Relaxed structures: In2GaP3

In In2GaP3, every P atom was replaced by As or Sb. Each began in the structure of In2GaP3, and the atoms and the lattice relaxed within its symmetry.

In2GaAs3 (I-4m2), held on the lattice of In2GaP3, relaxed in PBEsol (VASP):
{"group": "I-4m2", "cell": {"a": 4.046, "c": 17.258}, "sites": [["As", "2c", 0, 0.5, 0.25], ["As", "4f", 0, 0.5, 0.5743], ["Ga", "2a", 0, 0, 0], ["In", "4e", 0, 0, 0.3375]]}
